Relaxed structures: Hf2Ti2PdCu

Biaxial strain was applied to Hf2Ti2PdCu in the (001) plane. Positive strain is tensile. Indices refer to the conventional cell of the ordered crystal (Cmmm). The atoms and the rest of the lattice relaxed, so that the only stress is the imposed one.

Hf2Ti2PdCu (Cmmm), relaxed in r2SCAN (VASP):
{"group": "Cmmm", "cell": {"a": 4.342, "b": 11.153, "c": 4.301}, "sites": [["Cu", "2c", 0, 0.5, 0.5], ["Hf", "4j", 0, 0.1584, 0.5], ["Pd", "2a", 0, 0, 0], ["Ti", "4i", 0, 0.3375, 0]]}

Hf2Ti2PdCu (Cmmm), relaxed in PBEsol (VASP):
{"group": "Cmmm", "cell": {"a": 4.308, "b": 11.058, "c": 4.267}, "sites": [["Cu", "2c", 0, 0.5, 0.5], ["Hf", "4j", 0, 0.1584, 0.5], ["Pd", "2a", 0, 0, 0], ["Ti", "4i", 0, 0.3375, 0]]}

Hf2Ti2PdCu (Cmmm), -1.2% biaxial strain in the (001) plane, relaxed in r2SCAN (VASP):
{"group": "Cmmm", "cell": {"a": 4.289, "b": 11.02, "c": 4.36}, "sites": [["Cu", "2c", 0, 0.5, 0.5], ["Hf", "4j", 0, 0.1581, 0.5], ["Pd", "2a", 0, 0, 0], ["Ti", "4i", 0, 0.3375, 0]]}

Hf2Ti2PdCu (Cmmm), -1.2% biaxial strain in the (001) plane, relaxed in PBEsol (VASP):
{"group": "Cmmm", "cell": {"a": 4.256, "b": 10.925, "c": 4.326}, "sites": [["Cu", "2c", 0, 0.5, 0.5], ["Hf", "4j", 0, 0.1581, 0.5], ["Pd", "2a", 0, 0, 0], ["Ti", "4i", 0, 0.3375, 0]]}

Hf2Ti2PdCu (Cmmm), -2.4% biaxial strain in the (001) plane, relaxed in r2SCAN (VASP):
{"group": "Cmmm", "cell": {"a": 4.237, "b": 10.886, "c": 4.422}, "sites": [["Cu", "2c", 0, 0.5, 0.5], ["Hf", "4j", 0, 0.1578, 0.5], ["Pd", "2a", 0, 0, 0], ["Ti", "4i", 0, 0.3375, 0]]}

Hf2Ti2PdCu (Cmmm), -2.4% biaxial strain in the (001) plane, relaxed in PBEsol (VASP):
{"group": "Cmmm", "cell": {"a": 4.205, "b": 10.793, "c": 4.387}, "sites": [["Cu", "2c", 0, 0.5, 0.5], ["Hf", "4j", 0, 0.1578, 0.5], ["Pd", "2a", 0, 0, 0], ["Ti", "4i", 0, 0.3375, 0]]}

Hf2Ti2PdCu (Cmmm), -3.6% biaxial strain in the (001) plane, relaxed in r2SCAN (VASP):
{"group": "Cmmm", "cell": {"a": 4.185, "b": 10.752, "c": 4.481}, "sites": [["Cu", "2c", 0, 0.5, 0.5], ["Hf", "4j", 0, 0.1576, 0.5], ["Pd", "2a", 0, 0, 0], ["Ti", "4i", 0, 0.3375, 0]]}

Hf2Ti2PdCu (Cmmm), -3.6% biaxial strain in the (001) plane, relaxed in PBEsol (VASP):
{"group": "Cmmm", "cell": {"a": 4.153, "b": 10.66, "c": 4.446}, "sites": [["Cu", "2c", 0, 0.5, 0.5], ["Hf", "4j", 0, 0.1575, 0.5], ["Pd", "2a", 0, 0, 0], ["Ti", "4i", 0, 0.3373, 0]]}

Hf2Ti2PdCu (Cmmm), -3.6% biaxial strain in the (001) plane, other dimensions held, relaxed in r2SCAN (VASP):
{"group": "Cmmm", "cell": {"a": 4.185, "b": 10.752, "c": 4.3}, "sites": [["Cu", "2c", 0, 0.5, 0.5], ["Hf", "4j", 0, 0.1582, 0.5], ["Pd", "2a", 0, 0, 0], ["Ti", "4i", 0, 0.338, 0]]}

Hf2Ti2PdCu (Cmmm), -3.6% biaxial strain in the (001) plane, other dimensions held, relaxed in PBEsol (VASP):
{"group": "Cmmm", "cell": {"a": 4.153, "b": 10.66, "c": 4.268}, "sites": [["Cu", "2c", 0, 0.5, 0.5], ["Hf", "4j", 0, 0.1582, 0.5], ["Pd", "2a", 0, 0, 0], ["Ti", "4i", 0, 0.3378, 0]]}
